Relaxed structures: NaLi2Sb

One point defect at a time was put into NaLi2Sb: Na-on-Li antisite; Sb vacancy; Li-on-Sb antisite. The perfect cell has 32 atoms. Its lattice was held, and the atoms relaxed.

NaLi2Sb (Fm-3m), relaxed in MS0 (VASP):
{"group": "Fm-3m", "cell": {"a": 6.744}, "sites": [["Li", "8c", 0.25, 0.25, 0.25], ["Na", "4a", 0, 0, 0], ["Sb", "4b", 0, 0, 0.5]]}

A neutral Na-on-Li antisite in NaLi2Sb (Fm-3m), 32-atom cell, relaxed in r2SCAN (our DFT code):
{"group": "F-43m", "cell": {"a": 13.613}, "sites": [["Li", "4b", 0, 0, 0.5], ["Li", "4c", 0.25, 0.25, 0.25], ["Li", "4d", 0.25, 0.25, 0.75], ["Li", "24f", 0, 0, 0.2508], ["Li", "24g", 0.0014, 0.25, 0.75], ["Na", "4a", 0, 0, 0], ["Na", "16e", 0.1255, 0.1255, 0.6255], ["Na", "16e", 0.1274, 0.1274, 0.1274], ["Sb", "16e", 0.1251, 0.1251, 0.3749], ["Sb", "16e", 0.1279, 0.1279, 0.8721]]}

A neutral Na-on-Li antisite in NaLi2Sb (Fm-3m), 32-atom cell, relaxed in PBEsol (our DFT code):
{"group": "F-43m", "cell": {"a": 13.536}, "sites": [["Li", "4b", 0, 0, 0.5], ["Li", "4c", 0.25, 0.25, 0.25], ["Li", "4d", 0.25, 0.25, 0.75], ["Li", "24f", 0, 0, 0.2507], ["Li", "24g", 0.0012, 0.25, 0.75], ["Na", "4a", 0, 0, 0], ["Na", "16e", 0.1254, 0.1254, 0.6254], ["Na", "16e", 0.1274, 0.1274, 0.1274], ["Sb", "16e", 0.1251, 0.1251, 0.3749], ["Sb", "16e", 0.1281, 0.1281, 0.8719]]}

A neutral Na-on-Li antisite in NaLi2Sb (Fm-3m), 32-atom cell, relaxed in MS0 (VASP):
{"group": "F-43m", "cell": {"a": 13.488}, "sites": [["Li", "4b", 0, 0, 0.5], ["Li", "4c", 0.25, 0.25, 0.25], ["Li", "4d", 0.25, 0.25, 0.75], ["Li", "24f", 0, 0, 0.2508], ["Li", "24g", 0.0014, 0.25, 0.75], ["Na", "4a", 0, 0, 0], ["Na", "16e", 0.125, 0.125, 0.625], ["Na", "16e", 0.1279, 0.1279, 0.1279], ["Sb", "16e", 0.125, 0.125, 0.375], ["Sb", "16e", 0.1282, 0.1282, 0.8718]]}

A neutral Sb vacancy in NaLi2Sb (Fm-3m), 32-atom cell, spin-polarized, relaxed in r2SCAN (our DFT code):
{"group": "Fm-3m", "cell": {"a": 13.613}, "sites": [["Li", "32f", 0.1249, 0.1249, 0.1249], ["Li", "32f", 0.1269, 0.1269, 0.3731], ["Na", "8c", 0.25, 0.25, 0.25], ["Na", "24e", 0, 0, 0.2489], ["Sb", "4a", 0, 0, 0], ["Sb", "24d", 0, 0.25, 0.25]]}

A neutral Sb vacancy in NaLi2Sb (Fm-3m), 32-atom cell, spin-polarized, relaxed in PBEsol (our DFT code):
{"group": "Fm-3m", "cell": {"a": 13.536}, "sites": [["Li", "32f", 0.1247, 0.1247, 0.1247], ["Li", "32f", 0.1278, 0.1278, 0.3722], ["Na", "8c", 0.25, 0.25, 0.25], ["Na", "24e", 0, 0, 0.2489], ["Sb", "4a", 0, 0, 0], ["Sb", "24d", 0, 0.25, 0.25]]}

A neutral Li-on-Sb antisite in NaLi2Sb (Fm-3m), 32-atom cell, spin-polarized, relaxed in r2SCAN (our DFT code):
{"group": "Fm-3m", "cell": {"a": 13.613}, "sites": [["Li", "4b", 0, 0, 0.5], ["Li", "32f", 0.1247, 0.1247, 0.1247], ["Li", "32f", 0.1284, 0.1284, 0.3716], ["Na", "8c", 0.25, 0.25, 0.25], ["Na", "24e", 0, 0, 0.2502], ["Sb", "4a", 0, 0, 0], ["Sb", "24d", 0, 0.25, 0.25]]}

A neutral Li-on-Sb antisite in NaLi2Sb (Fm-3m), 32-atom cell, spin-polarized, relaxed in PBEsol (our DFT code) (doubtful):
{"group": "Fm-3m", "cell": {"a": 13.536}, "sites": [["Li", "4b", 0, 0, 0.5], ["Li", "32f", 0.1244, 0.1244, 0.1244], ["Li", "32f", 0.1288, 0.1288, 0.3712], ["Na", "8c", 0.25, 0.25, 0.25], ["Na", "24e", 0, 0, 0.251], ["Sb", "4a", 0, 0, 0], ["Sb", "24d", 0, 0.25, 0.25]]}

A neutral Li-on-Sb antisite in NaLi2Sb (Fm-3m), 32-atom cell, spin-polarized, relaxed in MS0 (VASP):
{"group": "Fm-3m", "cell": {"a": 13.488}, "sites": [["Li", "4b", 0, 0, 0.5], ["Li", "32f", 0.1253, 0.1253, 0.1253], ["Li", "32f", 0.1271, 0.1271, 0.3729], ["Na", "8c", 0.25, 0.25, 0.25], ["Na", "24e", 0, 0, 0.248], ["Sb", "4a", 0, 0, 0], ["Sb", "24d", 0, 0.25, 0.25]]}
